Relaxed structures: Mg2Zn3S5

One point defect at a time was put into Mg2Zn3S5: S vacancy (site 2 of 5); Zn vacancy (site 2 of 3); Zn interstitial. The perfect cell has 30 atoms. Its lattice was held, and the atoms relaxed.

A neutral S vacancy (site 2 of 5) in Mg2Zn3S5 (Cm), 30-atom cell, relaxed in PBEsol (VASP):
29
Lattice="0 -6.6907 0 -5.7943 3.3453 0 1.9314 -1.1151 -15.8604" pbc="T T T"
Zn -3.862 -4.458 -15.818
Zn -0.002 -4.463 -15.818
Zn -1.928 -1.117 -15.737
S -3.864 -4.456 -13.464
S -0.005 -4.462 -13.464
S -1.929 -1.117 -13.413
Zn 0.008 -6.684 -12.681
Zn -1.934 -3.356 -12.681
Zn -3.873 0.006 -12.707
S -3.867 0.002 -10.369
S 0.002 -6.689 -10.331
S -1.932 -3.348 -10.331
Zn -3.861 -2.21 -9.58
Zn 0.013 -2.238 -9.579
Zn -1.948 1.104 -9.58
S 0.047 -2.257 -7.238
S -3.861 -2.175 -7.238
S -1.978 1.086 -7.238
Mg 0.001 -6.69 -6.409
Mg -1.931 -3.346 -6.409
Mg -3.863 0 -6.16
S -1.931 -3.346 -3.957
S 0.001 0 -3.957
Mg 0.194 -4.349 -3.183
Mg -2.123 -1.004 -3.183
Mg -3.862 2.007 -3.183
S 0.023 -4.446 -0.702
S -1.951 -1.104 -0.702
S -3.864 2.203 -0.702

A neutral Zn vacancy (site 2 of 3) in Mg2Zn3S5 (Cm), 30-atom cell, spin-polarized, relaxed in PBEsol (VASP):
29
Lattice="0 -6.6907 0 -5.7943 3.3453 0 1.9314 -1.1151 -15.8604" pbc="T T T"
Zn 0.014 -4.462 -15.664
Zn -1.925 -1.119 -15.672
Zn -3.854 2.219 -15.664
S -3.859 -4.451 -13.374
S -0.006 -4.469 -13.374
S -1.915 -1.125 -13.383
Zn -1.928 -3.346 -12.712
Zn 0.002 -0.003 -12.712
S -1.939 -3.341 -10.372
S -3.873 0.006 -10.448
S -0.008 0.004 -10.372
Zn -3.87 -2.186 -9.679
Zn 0.026 -2.245 -9.675
Zn -1.973 1.1 -9.679
S -3.868 -2.219 -7.339
S 0.002 -2.231 -7.337
S -1.943 1.114 -7.339
Mg -0.005 -6.687 -6.454
Mg -1.937 -3.343 -6.454
Mg -3.868 0.003 -6.432
S 0 -6.69 -3.996
S -1.932 -3.346 -3.996
S -3.863 0 -3.978
Mg -3.863 -4.457 -3.066
Mg -0.004 -4.462 -3.066
Mg -1.927 -1.117 -3.068
S 0.008 -4.464 -0.602
S -1.918 -1.123 -0.605
S -3.856 2.225 -0.602

A neutral Zn interstitial in Mg2Zn3S5 (Cm), 30-atom cell, relaxed in PBEsol (VASP):
31
Lattice="0 -6.6907 0 -5.7943 3.3453 0 1.9314 -1.1151 -15.8604" pbc="T T T"
Zn 0.003 -4.493 -15.647
Zn -1.902 -1.101 -15.647
Zn 1.904 -1.099 -15.645
S -0.001 -4.471 -13.359
S -1.922 -1.109 -13.359
S -3.881 2.241 -13.358
Zn -1.935 -3.347 -12.662
Zn -3.863 0.004 -12.662
Zn -0.007 0.004 -12.621
S -1.931 -3.352 -10.364
S -3.857 0.003 -10.364
S -0.004 0.002 -10.333
Zn -3.856 -2.227 -9.646
Zn 0.001 -2.238 -9.646
Zn -1.935 1.117 -9.608
S -3.86 -2.228 -7.36
S 0 -2.234 -7.36
S -1.935 1.117 -7.309
Mg -1.931 -3.326 -6.481
Mg -3.88 -0.01 -6.481
Mg 0.017 -0.01 -6.493
S -1.931 -3.253 -4.077
S -3.943 -0.047 -4.077
S 0.081 -0.047 -4.087
Mg -0.064 -4.5 -3.192
Mg -1.929 -1.04 -3.192
Mg -3.8 2.194 -3.191
Zn -1.932 1.115 -1.671
S 0.072 -4.422 -0.589
S -1.929 -1.197 -0.589
S -3.931 2.27 -0.586
